Relaxed structures: UBi2O6

Films of UBi2O6 were cut with (10-10), (11-20) or (10-11) faces. Each has the bulk's composition, and bare surfaces. The in-plane lattice was held at the bulk's, and all atoms relaxed.

UBi2O6 (P-3m1), relaxed in HSE06:
{"group": "P-3m1", "cell": {"a": 3.866, "c": 9.543}, "sites": [["Bi", "2d", "1/3", "2/3", 0.6572], ["O", "2c", 0, 0, 0.209], ["O", "2d", "1/3", "2/3", 0.0444], ["O", "2d", "1/3", "2/3", 0.42], ["U", "1a", 0, 0, 0]]}

The (10-10) surface of UBi2O6 (P-3m1), 10.0 Å film, relaxed in HSE06:
27
Lattice="3.8658 0 0 0 9.5401 0 0 0 21.9039" pbc="T T F"
O 0 4.407 6.526
O 0 0.047 6.569
Bi 0 6.469 6.673
O 1.933 7.4 7.398
O 1.933 1.897 7.639
U 1.933 9.524 7.685
Bi 0 3.445 8.371
O 0 5.804 8.743
O 0 8.899 8.795
O 1.933 0.336 9.794
O 1.933 4.12 9.759
Bi 1.933 6.309 10.01
O 0 1.931 10.777
U 0 0 10.952
O 0 7.609 11.127
Bi 1.933 3.231 11.894
O 1.933 5.42 12.145
O 1.933 9.204 12.11
O 0 0.641 13.109
O 0 3.736 13.161
Bi 0 6.095 13.532
U 1.933 0.016 14.219
O 1.933 7.643 14.265
O 1.933 2.14 14.505
Bi 0 3.071 15.231
O 0 9.493 15.335
O 0 5.134 15.378

The (10-10) surface of UBi2O6 (P-3m1), 10.0 Å film, relaxed in PBEsol:
27
Lattice="3.8554 0 0 0 9.6064 0 0 0 21.9039" pbc="T T F"
O 0 4.418 6.505
O 0 0.096 6.597
Bi 0 6.483 6.677
O 1.928 7.477 7.398
O 1.928 1.943 7.668
U 1.928 9.6 7.695
Bi 0 3.456 8.396
O 0 5.844 8.75
O 0 8.962 8.822
O 1.928 0.38 9.818
O 1.928 4.147 9.757
Bi 1.928 6.373 10.033
O 0 1.991 10.771
U 0 0 10.952
O 0 7.615 11.133
Bi 1.928 3.233 11.871
O 1.928 5.459 12.147
O 1.928 9.226 12.086
O 0 0.645 13.081
O 0 3.762 13.154
Bi 0 6.15 13.507
U 1.928 0.006 14.209
O 1.928 7.663 14.236
O 1.928 2.13 14.506
Bi 0 3.124 15.227
O 0 9.511 15.307
O 0 5.189 15.399

The (10-10) surface of UBi2O6 (P-3m1), 10.0 Å film, relaxed in r2SCAN:
27
Lattice="3.8819 0 0 0 9.5766 0 0 0 21.9039" pbc="T T F"
O 0 4.396 6.5
O 0 0.102 6.564
Bi 0 6.463 6.654
O 1.941 7.44 7.363
O 1.941 1.945 7.635
U 1.941 9.575 7.67
Bi 0 3.442 8.374
O 0 5.823 8.727
O 0 8.932 8.796
O 1.941 0.377 9.802
O 1.941 4.132 9.762
Bi 1.941 6.339 10.018
O 0 1.977 10.786
U 0 0 10.952
O 0 7.599 11.118
Bi 1.941 3.238 11.886
O 1.941 5.444 12.141
O 1.941 9.199 12.102
O 0 0.644 13.108
O 0 3.753 13.177
Bi 0 6.135 13.53
U 1.941 0.002 14.233
O 1.941 7.632 14.269
O 1.941 2.137 14.541
Bi 0 3.113 15.25
O 0 9.475 15.34
O 0 5.181 15.404

The (11-20) surface of UBi2O6 (P-3m1), 7.7 Å film, relaxed in HSE06:
36
Lattice="9.5401 0 0 0 6.6958 0 0 0 18.7832" pbc="T T F"
O 1.772 3.204 6.388
O 7.768 3.492 6.388
Bi 3.347 0.987 6.589
O 5.52 1.069 6.562
O 4.02 5.627 6.562
Bi 6.193 5.708 6.589
O 9.153 1.212 6.807
U 0 3.348 6.807
O 0.387 5.484 6.807
O 2.282 0.095 8.231
O 7.259 6.601 8.231
U 0 0 8.372
Bi 6.27 2.065 8.431
O 4.021 2.156 8.401
O 5.519 4.54 8.401
Bi 3.27 4.631 8.431
O 0.756 2.369 8.745
O 8.784 4.327 8.745
O 8.784 0.979 10.038
O 0.756 5.717 10.038
O 5.519 1.192 10.383
Bi 3.27 1.283 10.352
U 0 3.348 10.411
Bi 6.27 5.413 10.352
O 4.021 5.504 10.383
O 7.259 3.253 10.553
O 2.282 3.443 10.553
U 0 0 11.976
O 0.387 2.136 11.977
O 9.153 4.56 11.977
O 4.02 2.279 12.221
Bi 6.193 2.361 12.194
Bi 3.347 4.335 12.194
O 5.52 4.417 12.221
O 7.768 0.144 12.396
O 1.772 6.552 12.396

The (11-20) surface of UBi2O6 (P-3m1), 7.7 Å film, relaxed in PBEsol:
36
Lattice="9.6064 0 0 0 6.6778 0 0 0 18.7832" pbc="T T F"
O 1.872 3.234 6.474
O 7.734 3.443 6.474
Bi 3.349 1.014 6.599
O 5.559 1.079 6.573
O 4.047 5.599 6.573
Bi 6.258 5.664 6.599
O 9.27 1.235 6.702
O 0.336 5.443 6.702
U 0 3.339 6.83
O 2.2 0.076 8.217
O 7.407 6.602 8.217
U 0 0 8.332
Bi 6.321 2.146 8.372
O 4.024 2.182 8.396
Bi 3.285 4.532 8.372
O 5.583 4.496 8.396
O 0.707 2.323 8.693
O 8.899 4.355 8.693
O 8.899 1.016 10.091
O 0.707 5.662 10.091
Bi 3.285 1.193 10.411
O 5.583 1.157 10.387
O 4.024 5.521 10.387
Bi 6.321 5.484 10.411
U 0 3.339 10.451
O 7.407 3.263 10.566
O 2.2 3.415 10.566
U 0 0 11.953
O 0.336 2.104 12.082
O 9.27 4.573 12.082
O 4.047 2.26 12.21
Bi 6.258 2.325 12.184
Bi 3.349 4.353 12.184
O 5.559 4.418 12.21
O 7.734 0.105 12.31
O 1.872 6.573 12.31

The (11-20) surface of UBi2O6 (P-3m1), 7.7 Å film, relaxed in r2SCAN:
36
Lattice="9.5766 0 0 0 6.7237 0 0 0 18.7832" pbc="T T F"
O 1.829 3.232 6.395
O 7.748 3.492 6.395
Bi 3.344 1.006 6.584
O 5.54 1.075 6.573
O 4.037 5.649 6.573
Bi 6.233 5.718 6.584
O 9.208 1.234 6.737
O 0.368 5.489 6.737
U 0 3.362 6.798
O 2.244 0.087 8.217
O 7.333 6.637 8.217
U 0 0 8.349
Bi 6.294 2.114 8.396
O 4.02 2.182 8.398
O 5.557 4.542 8.398
Bi 3.282 4.609 8.396
O 0.742 2.359 8.712
O 8.834 4.364 8.712
O 8.834 1.002 10.071
O 0.742 5.721 10.071
Bi 3.282 1.247 10.387
O 5.557 1.18 10.386
U 0 3.362 10.435
O 4.02 5.544 10.386
Bi 6.294 5.476 10.387
O 7.333 3.275 10.566
O 2.244 3.449 10.566
U 0 0 11.985
O 0.368 2.128 12.046
O 9.208 4.596 12.046
O 4.037 2.287 12.21
Bi 6.233 2.356 12.2
Bi 3.344 4.368 12.2
O 5.54 4.437 12.21
O 7.748 0.13 12.388
O 1.829 6.594 12.388

The (10-11) surface of UBi2O6 (P-3m1), 9.5 Å film, relaxed in HSE06:
27
Lattice="3.8658 0 0 -1.9329 10.1104 0 0 0 21.703" pbc="T T F"
O 0 0.817 6.876
O 1.933 2.805 6.972
O 0 6.868 7.043
Bi 0 4.772 7.527
Bi 1.933 7.818 7.676
U 1.933 1.169 7.753
O 1.933 5.595 8.195
O 0 9.519 8.307
O 0 0.903 9.503
O 1.933 2.542 9.669
O 0 4.591 9.678
O 1.933 7.652 9.829
Bi 1.933 5.586 10.499
U 0 2.18 10.852
Bi 0 8.884 11.204
O 0 6.818 11.874
O 1.933 1.818 12.034
O 1.933 9.879 12.025
O 0 3.457 12.2
O 1.933 4.951 13.397
O 0 8.875 13.508
U 1.933 3.19 13.95
Bi 0 6.652 14.027
Bi 1.933 9.698 14.176
O 1.933 1.555 14.731
O 1.933 7.602 14.66
O 0 3.543 14.827

The (10-11) surface of UBi2O6 (P-3m1), 9.5 Å film, relaxed in PBEsol:
27
Lattice="3.8554 0 0 -1.9277 10.1701 0 0 0 21.703" pbc="T T F"
O 0 0.745 6.812
O 1.928 2.811 7.034
O 0 6.722 7.093
Bi 0 4.618 7.717
Bi 1.928 7.74 7.693
U 1.928 1.086 7.78
O 0 9.399 8.311
O 1.928 5.545 8.409
O 0 0.974 9.27
O 1.928 2.452 9.684
O 0 4.376 9.932
O 1.928 7.729 9.912
Bi 1.928 5.631 10.72
U 0 2.193 10.852
Bi 0 8.924 10.983
O 0 0.009 11.771
O 0 6.827 11.791
O 1.928 1.933 12.019
O 0 3.411 12.433
O 0 9.01 13.294
O 1.928 5.157 13.392
U 1.928 3.3 13.923
Bi 0 6.816 14.01
Bi 1.928 9.937 13.986
O 1.928 7.834 14.61
O 1.928 1.574 14.669
O 0 3.64 14.891

The (10-11) surface of UBi2O6 (P-3m1), 9.5 Å film, relaxed in r2SCAN:
27
Lattice="3.8819 0 0 -1.941 10.1495 0 0 0 21.703" pbc="T T F"
O 0 0.739 6.818
O 1.941 2.772 6.978
O 0 6.751 7.104
Bi 0 4.654 7.654
Bi 1.941 7.747 7.679
U 1.941 1.09 7.751
O 1.941 5.528 8.324
O 0 9.42 8.288
O 0 0.95 9.348
O 1.941 2.514 9.68
O 0 4.477 9.843
O 1.941 7.68 9.863
Bi 1.941 5.606 10.624
U 0 2.188 10.852
Bi 0 8.92 11.079
O 0 6.846 11.84
O 1.941 10.049 11.86
O 1.941 1.862 12.023
O 0 3.426 12.355
O 1.941 5.106 13.415
O 0 8.998 13.379
U 1.941 3.287 13.952
Bi 0 6.779 14.024
Bi 1.941 9.872 14.049
O 1.941 7.775 14.599
O 1.941 1.605 14.725
O 0 3.638 14.885
